Relaxed structures: WMo2S6

One point defect at a time was put into WMo2S6: S vacancy (site 2 of 4); Mo vacancy; S-on-Mo antisite. The perfect cell has 36 atoms. Its lattice was held, and the atoms relaxed.

WMo2S6 (Cm), relaxed in r2SCAN+D3(BJ):
{"group": "Cm", "cell": {"a": 5.494, "b": 9.516, "c": 6.425, "beta": 106.56}, "sites": [["Mo", "4b", 0.3336, 0.3333, 0.0007], ["S", "2a", 0.0852, 0, 0.253], ["S", "2a", 0.417, 0.5, 0.7483], ["S", "4b", 0.0839, 0.3338, 0.253], ["S", "4b", 0.4157, 0.1662, 0.7483], ["W", "2a", 0.3336, 0, 0.0008]]}

WMo2S6 (Cm), relaxed in rVV10:
{"group": "Cm", "cell": {"a": 5.576, "b": 9.657, "c": 6.459, "beta": 106.72}, "sites": [["Mo", "4b", 0.1664, 0.1667, 0.9993], ["S", "2a", 0.0839, 0, 0.2542], ["S", "2a", 0.414, 0.5, 0.7445], ["S", "4b", 0.0852, 0.3337, 0.2542], ["S", "4b", 0.4152, 0.1663, 0.7445], ["W", "2a", 0.1664, 0.5, 0.9992]]}

A neutral S vacancy (site 2 of 4) in WMo2S6 (Cm), 36-atom cell, relaxed in r2SCAN+D3(BJ):
35
Lattice="-4.578 4.7578 6.1584 -4.578 -4.7578 6.1584 6.4097 4.7578 6.1588" pbc="T T T"
S 0.085 0.046 1.548
S -1.847 -0.01 4.606
S 0.92 1.578 4.622
S -1.853 3.179 4.597
S 3.663 3.174 4.634
Mo -2.722 -1.635 6.127
W -0.017 -0.023 6.158
Mo -2.748 1.587 6.181
Mo 2.747 1.586 6.189
Mo -0.014 3.193 6.152
W 2.739 4.765 6.177
S -4.517 -1.62 7.713
S -1.826 -0.066 7.709
S -4.573 1.584 7.74
S 0.887 1.581 7.711
S 3.657 3.19 7.736
S -1.83 3.253 7.703
S 0.857 4.789 7.704
S -6.414 1.586 10.712
S -3.658 0.018 10.756
S -0.916 1.582 10.783
S -3.669 3.153 10.76
S 1.846 3.191 10.764
S -0.908 4.76 10.794
S 1.827 6.341 10.798
W -7.295 0.045 12.27
Mo -4.637 1.579 12.279
Mo 0.947 1.589 12.316
Mo -1.839 3.164 12.336
W 0.926 4.753 12.348
Mo 0.927 7.939 12.345
S -0.901 1.581 13.879
S -3.733 3.135 13.862
S -0.914 4.746 13.896
S -2.726 4.745 16.915

A neutral S vacancy (site 2 of 4) in WMo2S6 (Cm), 36-atom cell, relaxed in rVV10:
35
Lattice="-4.6464 4.8285 6.1859 -4.6464 -4.8285 6.1859 6.5047 4.8285 6.1859" pbc="T T T"
S 0.087 0.047 1.571
S -1.874 -0.009 4.61
S 0.933 1.602 4.628
S -1.879 3.225 4.601
S 3.716 3.221 4.639
Mo -2.763 -1.659 6.154
W -0.018 -0.023 6.187
Mo -2.787 1.611 6.209
Mo 2.787 1.61 6.218
Mo -0.015 3.241 6.181
W 2.78 4.835 6.205
S -4.583 -1.645 7.763
S -1.854 -0.069 7.76
S -4.641 1.608 7.79
S 0.899 1.605 7.761
S 3.711 3.238 7.786
S -1.858 3.303 7.754
S 0.869 4.862 7.755
S -6.509 1.609 10.744
S -3.713 0.017 10.789
S -0.93 1.605 10.816
S -3.724 3.201 10.793
S 1.872 3.237 10.795
S -0.923 4.831 10.826
S 1.854 6.435 10.831
W -7.405 0.045 12.325
Mo -4.706 1.603 12.335
Mo 0.961 1.612 12.371
Mo -1.867 3.212 12.391
W 0.939 4.823 12.403
Mo 0.939 8.057 12.4
S -3.79 3.18 13.941
S -0.915 1.605 13.956
S -0.928 4.816 13.973
S -2.769 4.815 16.974

A neutral Mo vacancy in WMo2S6 (Cm), 36-atom cell, relaxed in r2SCAN+D3(BJ):
35
Lattice="-4.578 4.7578 6.1584 -4.578 -4.7578 6.1584 6.4097 4.7578 6.1588" pbc="T T T"
S 0.021 -0.035 1.549
S -1.795 -0.049 4.591
S 0.867 1.584 4.613
S -1.799 3.221 4.593
S 3.629 3.177 4.61
Mo -2.704 -1.571 6.161
W -0.028 -0.042 6.154
Mo 2.709 1.585 6.16
Mo -0.022 3.214 6.154
W -2.699 4.738 6.165
S -4.56 -1.549 7.707
S -1.803 -0.034 7.711
S -4.648 1.583 7.73
S 0.862 1.584 7.698
S -1.809 3.208 7.713
S 3.623 3.173 7.72
S 0.936 4.773 7.717
S -3.632 0.019 10.762
S -6.394 1.579 10.771
S -0.887 1.582 10.767
S -3.639 3.159 10.762
S 1.845 3.207 10.787
S -0.94 4.755 10.769
S 1.776 6.342 10.777
W -1.821 0.013 12.325
Mo -4.56 1.586 12.319
Mo 0.94 1.586 12.329
Mo -1.82 3.159 12.324
W 0.884 4.804 12.33
Mo 0.881 7.889 12.329
S -6.395 1.582 13.866
S -0.891 1.582 13.884
S -3.648 3.164 13.873
S -0.947 4.759 13.878
S -2.728 4.725 16.947

A neutral Mo vacancy in WMo2S6 (Cm), 36-atom cell, relaxed in rVV10:
35
Lattice="-4.6464 4.8285 6.1859 -4.6464 -4.8285 6.1859 6.5047 4.8285 6.1859" pbc="T T T"
S 0.019 -0.032 1.572
S -1.828 -0.039 4.602
S 0.885 1.608 4.618
S 3.685 3.226 4.614
S -1.832 3.258 4.604
Mo -2.748 -1.59 6.188
W -0.031 -0.036 6.184
Mo 2.753 1.609 6.187
Mo -0.023 3.257 6.185
W -2.745 4.802 6.191
S -4.63 -1.575 7.757
S -1.835 -0.028 7.759
S -4.706 1.608 7.773
S 0.882 1.608 7.75
S -1.839 3.248 7.761
S 3.682 3.221 7.769
S 0.949 4.843 7.768
S -3.69 0.017 10.796
S -6.491 1.603 10.805
S -0.904 1.606 10.799
S -3.698 3.208 10.797
S 1.871 3.25 10.817
S -0.952 4.825 10.801
S 1.81 6.436 10.809
W -1.85 0.014 12.38
Mo -4.63 1.61 12.375
Mo 0.952 1.61 12.382
Mo -1.849 3.206 12.379
W 0.905 4.874 12.382
Mo 0.9 8.007 12.382
S -6.494 1.604 13.942
S -0.907 1.606 13.962
S -3.705 3.212 13.951
S -0.956 4.829 13.954
S -2.771 4.799 17.004

A neutral S-on-Mo antisite in WMo2S6 (Cm), 36-atom cell, relaxed in r2SCAN+D3(BJ):
36
Lattice="-4.578 4.7578 6.1584 -4.578 -4.7578 6.1584 6.4097 4.7578 6.1588" pbc="T T T"
S -0.013 -0.023 1.543
S -1.829 -0.083 4.603
S 0.895 1.581 4.596
S 3.601 3.181 4.608
S -1.839 3.261 4.604
Mo -2.758 -1.633 6.162
W 0.019 -0.048 6.162
S -1.996 1.583 6.158
Mo 2.709 1.584 6.166
Mo 0.015 3.217 6.161
S -4.602 -1.565 7.703
S -1.83 -0.078 7.717
S -4.672 1.585 7.684
S 0.892 1.581 7.728
S 3.606 3.179 7.723
S -1.84 3.256 7.716
S 0.917 4.774 7.731
S -3.658 0.018 10.755
S -6.4 1.586 10.751
S -0.925 1.583 10.769
S -3.661 3.159 10.753
S 1.808 3.192 10.781
S -0.964 4.751 10.766
S 1.728 6.342 10.788
W -1.857 0.012 12.326
W -7.333 0.051 12.321
Mo -4.577 1.588 12.322
Mo 0.904 1.583 12.322
Mo -1.856 3.164 12.326
W 0.858 4.781 12.32
Mo 0.846 7.904 12.32
S -6.402 1.586 13.888
S -0.924 1.583 13.879
S -3.665 3.161 13.892
S -0.958 4.753 13.88
S -2.76 4.737 16.941

A neutral S-on-Mo antisite in WMo2S6 (Cm), 36-atom cell, relaxed in rVV10:
36
Lattice="-4.6464 4.8285 6.1859 -4.6464 -4.8285 6.1859 6.5047 4.8285 6.1859" pbc="T T T"
S -0.016 -0.02 1.567
S -1.851 -0.097 4.599
S 0.907 1.604 4.601
S 3.653 3.229 4.613
S -1.863 3.323 4.599
Mo -2.802 -1.659 6.189
W 0.02 -0.057 6.189
S -2.016 1.612 6.184
Mo 2.748 1.607 6.194
Mo 0.015 3.268 6.188
S -4.744 1.609 7.735
S -4.671 -1.589 7.754
S -1.853 -0.091 7.773
S 0.903 1.603 7.776
S 3.659 3.226 7.773
S -1.864 3.316 7.773
S 0.931 4.846 7.782
S -3.712 0.019 10.786
S -6.497 1.61 10.782
S -0.94 1.606 10.801
S -3.714 3.202 10.783
S 1.832 3.238 10.812
S -0.98 4.821 10.8
S 1.752 6.437 10.82
W -1.884 0.013 12.382
W -7.447 0.055 12.375
Mo -4.645 1.611 12.377
Mo 0.914 1.607 12.377
Mo -1.884 3.209 12.381
W 0.87 4.854 12.376
Mo 0.857 8.021 12.376
S -6.5 1.609 13.966
S -0.938 1.606 13.96
S -3.718 3.204 13.971
S -0.975 4.823 13.958
S -2.805 4.81 17
